Crystal record: In2GaSb3 (Imm2)

This crystal was built from In2GaAs3 (Imm2; itself made from InAs by substitution) by replacing As by Sb.

The geometry is from LDA (VASP, 450 eV cutoff) under symmetry constraints. Single-point runs followed with r2SCAN (VASP). Values from the machine-learned potential PET-OMat-S and WC (GPAW) follow a separate relaxation.

Computing times, on virtual CPUs of a shared server
Method | k-points | One run
LDA (VASP) | 6×6×6 | not given
WC (GPAW) | 6×6×6 | 3.6 min on 4 CPUs
r2SCAN (VASP) | 6×6×6 | not given
PET-OMat-S | n/a | under 1 s on 1 CPU
One run is the wall time to compute the 6-atom cell from scratch, at fixed geometry with those k-points, plus any analysis of its bands, orbitals and charges, which differs between methods.

The crystal is orthorhombic (Imm2). Its primitive cell in extended XYZ format, in Å:
6
Lattice="-4.4719 0 0 0 0 -6.3287 2.2359 -6.7082 -3.1644" pbc="T T T"
Ga -2.236 0 -4.747
Sb 0 0 -6.192
Sb -2.236 -2.146 -3.236
Sb 0 -4.562 -6.4
In -2.236 -4.5 -4.744
In 0 -2.209 -1.579

In has 4 Sb at 2.78 to 2.80 Å; Ga has 4 Sb at 2.62 to 2.66 Å.

At 0 K, LDA finds no imaginary vibration at the zone centre, though local-orbital PBE+D3(BJ) in the program CP2K finds a vibration that is very soft or unstable.

Band gap (eV): LDA gives 0.00, r2SCAN gives 0.30, WC gives 0.00
Formation energy (eV/atom): LDA gives −0.090, PET-OMat-S gives −0.114, WC gives −0.091
Volume per atom (Å³): LDA gives 31.64, PET-OMat-S gives 34.26, WC gives 32.38
Bulk modulus (GPa): LDA gives 49, PET-OMat-S gives 38
Harmonic-mean electron mass (m_e): r2SCAN gives 0.021
Harmonic-mean hole mass (m_e): r2SCAN gives 0.05
Highest TO phonon at Γ (cm⁻¹): LDA gives 211, PET-OMat-S gives 191

It has no band gap in LDA.